Relaxed structures: Zr2FeIn

Films of Zr2FeIn with (110) faces were cut to different thicknesses. Each has the bulk's composition, and bare surfaces. Indices refer to the conventional cell of the ordered crystal (P4/mmm). The in-plane lattice was held at the bulk's, and all atoms relaxed.

The (110) surface of Zr2FeIn (P4/mmm), 4.4 Å film, spin-polarized, relaxed in PBEsol:
8
Lattice="7.5201 0 0 0 4.4449 0 0 0 15.2224" pbc="T T F"
In 3.76 0 6.511
Zr 1.491 2.222 6.5
Zr 6.029 2.222 6.5
Fe 0 0 6.801
Fe 0 2.222 8.421
Zr 1.491 0 8.723
Zr 6.029 0 8.723
In 3.76 2.222 8.712

The (110) surface of Zr2FeIn (P4/mmm), 4.4 Å film, spin-polarized, relaxed in r2SCAN (doubtful):
8
Lattice="7.1661 0 0 0 4.6711 0 0 0 15.2224" pbc="T T F"
In 3.583 0 6.406
Zr 1.518 2.336 6.46
Zr 5.648 2.336 6.46
Fe 0 0 6.702
Fe 0 2.336 8.52
Zr 1.518 0 8.763
Zr 5.648 0 8.763
In 3.583 2.336 8.817

The (110) surface of Zr2FeIn (P4/mmm), 6.7 Å film, spin-polarized, relaxed in PBEsol:
12
Lattice="7.5201 0 0 0 4.4449 0 0 0 17.4448" pbc="T T F"
In 3.76 0 6.398
Zr 1.462 2.222 6.492
Zr 6.058 2.222 6.492
Fe 0 0 6.771
Zr 1.593 0 8.722
Zr 5.927 0 8.722
Fe 0 2.222 8.722
In 3.76 2.222 8.722
Fe 0 0 10.673
In 3.76 0 11.047
Zr 1.462 2.222 10.953
Zr 6.058 2.222 10.953

The (110) surface of Zr2FeIn (P4/mmm), 6.7 Å film, spin-polarized, relaxed in r2SCAN (doubtful):
12
Lattice="7.1661 0 0 0 4.6711 0 0 0 17.4448" pbc="T T F"
In 3.583 0 6.248
Zr 1.488 2.336 6.39
Zr 5.678 2.336 6.39
Fe 0 0 6.616
Zr 1.566 0 8.722
Zr 5.6 0 8.722
Fe 0 2.336 8.722
In 3.583 2.336 8.722
Fe 0 0 10.828
Zr 1.488 2.336 11.055
Zr 5.678 2.336 11.055
In 3.583 0 11.197

The (110) surface of Zr2FeIn (P4/mmm), 8.9 Å film, spin-polarized, relaxed in PBEsol:
16
Lattice="7.5201 0 0 0 4.4449 0 0 0 19.6673" pbc="T T F"
In 3.76 0 6.394
Zr 1.465 2.222 6.526
Zr 6.055 2.222 6.526
Fe 0 0 6.804
Zr 1.583 0 8.726
Zr 5.937 0 8.726
Fe 0 2.222 8.689
In 3.76 2.222 8.656
Zr 1.583 2.222 10.942
Zr 5.937 2.222 10.942
Fe 0 0 10.979
In 3.76 0 11.011
Fe 0 2.222 12.863
Zr 1.465 0 13.141
Zr 6.055 0 13.141
In 3.76 2.222 13.273

The (110) surface of Zr2FeIn (P4/mmm), 8.9 Å film, spin-polarized, relaxed in r2SCAN (doubtful):
16
Lattice="7.1661 0 0 0 4.6711 0 0 0 19.6673" pbc="T T F"
In 3.583 0 6.184
Zr 1.485 2.336 6.353
Zr 5.681 2.336 6.353
Fe 0 0 6.567
In 3.583 2.336 8.623
Zr 1.559 0 8.651
Zr 5.607 0 8.651
Fe 0 2.336 8.673
Fe 0 0 10.995
In 3.583 0 11.045
Zr 1.559 2.336 11.016
Zr 5.607 2.336 11.016
Fe 0 2.336 13.101
Zr 1.485 0 13.315
Zr 5.681 0 13.315
In 3.583 2.336 13.483

The (110) surface of Zr2FeIn (P4/mmm), 11.1 Å film, spin-polarized, relaxed in PBEsol:
20
Lattice="7.5201 0 0 0 4.4449 0 0 0 21.8897" pbc="T T F"
In 3.76 0 6.391
Zr 1.464 2.222 6.526
Zr 6.057 2.222 6.526
Fe 0 0 6.804
Zr 1.579 0 8.735
Zr 5.941 0 8.735
Fe 0 2.222 8.737
In 3.76 2.222 8.654
Fe 0 0 10.945
In 3.76 0 10.945
Zr 1.554 2.222 10.945
Zr 5.966 2.222 10.945
Zr 1.579 0 13.154
Zr 5.941 0 13.154
Fe 0 2.222 13.152
In 3.76 2.222 13.236
Fe 0 0 15.086
Zr 1.464 2.222 15.364
Zr 6.057 2.222 15.364
In 3.76 0 15.498

The (110) surface of Zr2FeIn (P4/mmm), 11.1 Å film, spin-polarized, relaxed in r2SCAN (doubtful):
20
Lattice="7.1661 0 0 0 4.6711 0 0 0 21.8897" pbc="T T F"
In 3.583 0 6.118
Zr 1.493 2.336 6.291
Zr 5.673 2.336 6.291
Fe 0 0 6.499
Zr 1.554 0 8.596
Zr 5.612 0 8.596
Fe 0 2.336 8.594
In 3.583 2.336 8.571
Fe 0 0 10.945
In 3.583 0 10.945
Zr 1.531 2.336 10.945
Zr 5.635 2.336 10.945
Zr 1.554 0 13.294
Zr 5.612 0 13.294
Fe 0 2.336 13.296
In 3.583 2.336 13.318
Fe 0 0 15.391
Zr 1.493 2.336 15.599
Zr 5.673 2.336 15.599
In 3.583 0 15.772
